Relaxed structures: WMo4Ge10

Films of WMo4Ge10 were cut with (001) or (010) faces. Each has the bulk's composition, and bare surfaces. Indices refer to the conventional cell of the ordered crystal (Fmmm). On the tetragonal axes of the simpler crystal in which Mo and W aren't told apart, (001) is of the type {110} and (010) is of the type {001}. The in-plane lattice was held at the bulk's, and all atoms relaxed.

WMo4Ge10 (Fmmm), relaxed in PBEsol:
{"group": "Fmmm", "cell": {"a": 4.665, "b": 8.184, "c": 23.332}, "sites": [["Ge", "8h", 0, 0.1623, 0.5], ["Ge", "16m", 0, 0.1621, 0.2999], ["Ge", "16m", 0, 0.1624, 0.1002], ["Mo", "8i", 0, 0, 0.1999], ["Mo", "8i", 0, 0, 0.3998], ["W", "4a", 0, 0, 0]]}

The (001) surface of WMo4Ge10 (Fmmm), 11.7 Å film, relaxed in r2SCAN:
15
Lattice="4.6957 0 0 -2.3478 4.0942 0 0 0 22.3364" pbc="T T F"
Ge 0 1.284 6.415
Ge 2.348 2.81 6.415
Mo 2.348 0 6.633
Ge 2.348 1.347 8.793
Ge 0 2.747 8.793
Mo 0 0 8.869
W 2.348 0 11.168
Ge 0 1.335 11.168
Ge 2.348 2.759 11.168
Mo 0 0 13.468
Ge 2.348 1.347 13.543
Ge 0 2.747 13.543
Mo 2.348 0 15.703
Ge 0 1.284 15.922
Ge 2.348 2.81 15.922

The (001) surface of WMo4Ge10 (Fmmm), 11.7 Å film, relaxed in PBEsol:
15
Lattice="4.6653 0 0 -2.3326 4.0922 0 0 0 22.3364" pbc="T T F"
Ge 0 1.295 6.436
Ge 2.333 2.797 6.436
Mo 2.333 0 6.656
Ge 2.333 1.349 8.806
Ge 0 2.743 8.806
Mo 0 0 8.883
W 2.333 0 11.168
Ge 0 1.338 11.168
Ge 2.333 2.754 11.168
Mo 0 0 13.453
Ge 2.333 1.349 13.53
Ge 0 2.743 13.53
Mo 2.333 0 15.68
Ge 0 1.295 15.901
Ge 2.333 2.797 15.901

The (010) surface of WMo4Ge10 (Fmmm), 8.2 Å film, relaxed in r2SCAN:
30
Lattice="11.9704 -0.0008 0 -0.9207 4.6045 0 0 0 19.7506" pbc="T T F"
Ge 0 0 6.496
Ge 4.604 0.921 6.536
Ge 9.217 1.843 6.539
Ge 1.832 2.761 6.539
Ge 6.446 3.683 6.536
Mo 2.298 0.459 7.888
Mo 6.913 1.382 7.877
W -0.46 2.302 7.872
Mo 4.137 3.221 7.877
Mo 8.752 4.144 7.888
Ge 0 0 9.148
Ge 4.608 0.921 9.158
Ge 9.204 1.84 9.163
Ge 1.846 2.763 9.163
Ge 6.442 3.682 9.158
Ge 2.306 0.461 10.588
Ge 6.902 1.38 10.593
Ge -0.46 2.302 10.602
Ge 4.147 3.224 10.593
Ge 8.743 4.143 10.588
W 0 0 11.879
Mo 4.597 0.919 11.873
Mo 9.212 1.842 11.862
Mo 1.837 2.762 11.862
Mo 6.453 3.685 11.873
Ge 2.293 0.458 13.211
Ge 6.906 1.381 13.215
Ge 4.143 3.223 13.215
Ge 8.757 4.145 13.211
Ge -0.46 2.302 13.254

The (010) surface of WMo4Ge10 (Fmmm), 8.2 Å film, relaxed in PBEsol:
30
Lattice="11.8968 0 0 -0.9147 4.5747 0 0 0 19.7506" pbc="T T F"
Ge 0 0 6.486
Ge 4.572 0.914 6.525
Ge 9.154 1.83 6.523
Ge 1.828 2.744 6.523
Ge 6.41 3.66 6.525
Mo 2.283 0.457 7.886
Mo 6.869 1.374 7.874
W -0.457 2.287 7.867
Mo 4.113 3.201 7.874
Mo 8.699 4.118 7.886
Ge 0 0 9.146
Ge 4.579 0.916 9.155
Ge 9.145 1.829 9.158
Ge 1.837 2.746 9.158
Ge 6.403 3.659 9.155
Ge 2.294 0.459 10.592
Ge 6.861 1.372 10.596
Ge -0.457 2.287 10.605
Ge 4.122 3.203 10.596
Ge 8.688 4.116 10.592
W 0 0 11.884
Mo 4.57 0.914 11.877
Mo 9.156 1.831 11.864
Mo 1.826 2.744 11.864
Mo 6.412 3.661 11.877
Ge 2.285 0.457 13.228
Ge 6.867 1.373 13.225
Ge 4.115 3.202 13.225
Ge 8.697 4.118 13.228
Ge -0.457 2.287 13.265
